Relaxed structures: CsKNO8I

In CsKNO8I, every I atom was replaced by Cl or Br. Each began in the structure of CsKNO8I, and the atoms and the lattice relaxed within its symmetry.

CsKNO8Br (I-4m2), held on the lattice of CsKNO8I, relaxed in PBE (VASP):
{"group": "I-4m2", "cell": {"a": 5.835, "c": 13.777}, "sites": [["Br", "2b", 0, 0, 0.5], ["Cs", "2a", 0, 0, 0], ["K", "2d", 0, 0.5, 0.75], ["N", "2c", 0, 0.5, 0.25], ["O", "8i", 0, 0.2342, 0.5674], ["O", "8i", 0, 0.3086, 0.194]]}
